Relaxed structures: GaScO3

In GaScO3, every Ga atom was replaced by Y, In or Bi. Each began in the structure of GaScO3, and the atoms and the lattice relaxed within its symmetry.

YScO3 (R3c), relaxed in PBE (VASP):
{"group": "R3c", "cell": {"a": 5.591, "c": 14.55}, "sites": [["O", "18b", 0.0569, 0.356, 0.4195], ["Sc", "6a", 0, 0, 0.3547], ["Y", "6a", 0, 0, 0.1367]]}

InScO3 (R3c), held on the lattice of GaScO3, relaxed in PBE (VASP):
{"group": "R3c", "cell": {"a": 5.229, "c": 13.962}, "sites": [["In", "6a", 0, 0, 0.1387], ["O", "18b", 0.046, 0.3607, 0.4187], ["Sc", "6a", 0, 0, 0.3552]]}
